Relaxed structures: BaSrHgSn

In BaSrHgSn, one Sn atom in 8 was replaced by Si or Bi. All runs used one cell of 32 atoms, in which the atoms and the lattice relaxed.

BaSrHgSn (F-43m), relaxed in r2SCAN+D3(BJ)-ATM:
{"group": "F-43m", "cell": {"a": 8.207}, "sites": [["Ba", "4a", 0, 0, 0], ["Hg", "4d", 0.25, 0.25, 0.75], ["Sn", "4c", 0.25, 0.25, 0.25], ["Sr", "4b", 0, 0, 0.5]]}

Si substituting for Sn in BaSrHgSn (F-43m), 1 in 8, relaxed in r2SCAN:
{"group": "F-43m", "cell": {"a": 16.447}, "sites": [["Ba", "16e", 0.1218, 0.1218, 0.1218], ["Ba", "16e", 0.126, 0.126, 0.626], ["Hg", "4c", 0.25, 0.25, 0.25], ["Hg", "4d", 0.25, 0.25, 0.75], ["Hg", "24f", 0, 0, 0.2533], ["Si", "4a", 0, 0, 0], ["Sn", "4b", 0, 0, 0.5], ["Sn", "24g", 0.0003, 0.25, 0.25], ["Sr", "16e", 0.122, 0.122, 0.878], ["Sr", "16e", 0.1262, 0.1262, 0.3738]]}

Si substituting for Sn in BaSrHgSn (F-43m), 1 in 8, relaxed in PBEsol:
{"group": "F-43m", "cell": {"a": 16.169}, "sites": [["Ba", "16e", 0.1216, 0.1216, 0.1216], ["Ba", "16e", 0.126, 0.126, 0.626], ["Hg", "4c", 0.25, 0.25, 0.25], ["Hg", "4d", 0.25, 0.25, 0.75], ["Hg", "24f", 0, 0, 0.2536], ["Si", "4a", 0, 0, 0], ["Sn", "4b", 0, 0, 0.5], ["Sn", "24g", 0.0003, 0.25, 0.25], ["Sr", "16e", 0.1218, 0.1218, 0.8782], ["Sr", "16e", 0.1262, 0.1262, 0.3738]]}

Si substituting for Sn in BaSrHgSn (F-43m), 1 in 8, relaxed in r2SCAN+D3(BJ)-ATM:
{"group": "F-43m", "cell": {"a": 16.346}, "sites": [["Ba", "16e", 0.1218, 0.1218, 0.1218], ["Ba", "16e", 0.126, 0.126, 0.626], ["Hg", "4c", 0.25, 0.25, 0.25], ["Hg", "4d", 0.25, 0.25, 0.75], ["Hg", "24f", 0, 0, 0.2534], ["Si", "4a", 0, 0, 0], ["Sn", "4b", 0, 0, 0.5], ["Sn", "24g", 0.0003, 0.25, 0.25], ["Sr", "16e", 0.122, 0.122, 0.878], ["Sr", "16e", 0.1262, 0.1262, 0.3738]]}

Bi substituting for Sn in BaSrHgSn (F-43m), 1 in 8, relaxed in r2SCAN:
{"group": "F-43m", "cell": {"a": 16.527}, "sites": [["Ba", "16e", 0.1255, 0.1255, 0.6255], ["Ba", "16e", 0.126, 0.126, 0.126], ["Bi", "4a", 0, 0, 0], ["Hg", "4c", 0.25, 0.25, 0.25], ["Hg", "4d", 0.25, 0.25, 0.75], ["Hg", "24f", 0, 0, 0.2539], ["Sn", "4b", 0, 0, 0.5], ["Sn", "24g", 0, 0.25, 0.25], ["Sr", "16e", 0.125, 0.125, 0.375], ["Sr", "16e", 0.1259, 0.1259, 0.8741]]}

Bi substituting for Sn in BaSrHgSn (F-43m), 1 in 8, relaxed in PBEsol:
{"group": "F-43m", "cell": {"a": 16.249}, "sites": [["Ba", "16e", 0.1255, 0.1255, 0.6255], ["Ba", "16e", 0.1259, 0.1259, 0.1259], ["Bi", "4a", 0, 0, 0], ["Hg", "4c", 0.25, 0.25, 0.25], ["Hg", "4d", 0.25, 0.25, 0.75], ["Hg", "24f", 0, 0, 0.2536], ["Sn", "4b", 0, 0, 0.5], ["Sn", "24g", 0, 0.25, 0.25], ["Sr", "16e", 0.1248, 0.1248, 0.3752], ["Sr", "16e", 0.1256, 0.1256, 0.8744]]}

Bi substituting for Sn in BaSrHgSn (F-43m), 1 in 8, relaxed in r2SCAN+D3(BJ)-ATM:
{"group": "F-43m", "cell": {"a": 16.425}, "sites": [["Ba", "16e", 0.1255, 0.1255, 0.6255], ["Ba", "16e", 0.1259, 0.1259, 0.1259], ["Bi", "4a", 0, 0, 0], ["Hg", "4c", 0.25, 0.25, 0.25], ["Hg", "4d", 0.25, 0.25, 0.75], ["Hg", "24f", 0, 0, 0.2538], ["Sn", "4b", 0, 0, 0.5], ["Sn", "24g", 0, 0.25, 0.25], ["Sr", "16e", 0.125, 0.125, 0.375], ["Sr", "16e", 0.1258, 0.1258, 0.8742]]}
